Relaxed structures: GeSiN2O

In GeSiN2O, a fraction x of the Ge atoms was replaced by Hf. Every composition used one cell of 10 atoms with 2 of these sites, and the atoms and the lattice relaxed.

GeSiN2O (Cm), relaxed in PBE (GPAW):
{"group": "Cm", "cell": {"a": 5.687, "b": 9.199, "c": 5.047, "beta": 90.52}, "sites": [["Ge", "4b", 0.149, 0.1777, 0.2753], ["N", "4b", 0.1112, 0.2268, 0.63], ["N", "4b", 0.3601, 0.3002, 0.1096], ["O", "2a", 0.2671, 0, 0.2209], ["O", "2a", 0.3059, 0.5, 0.6937], ["Si", "4b", 0.3432, 0.3266, 0.7704]]}
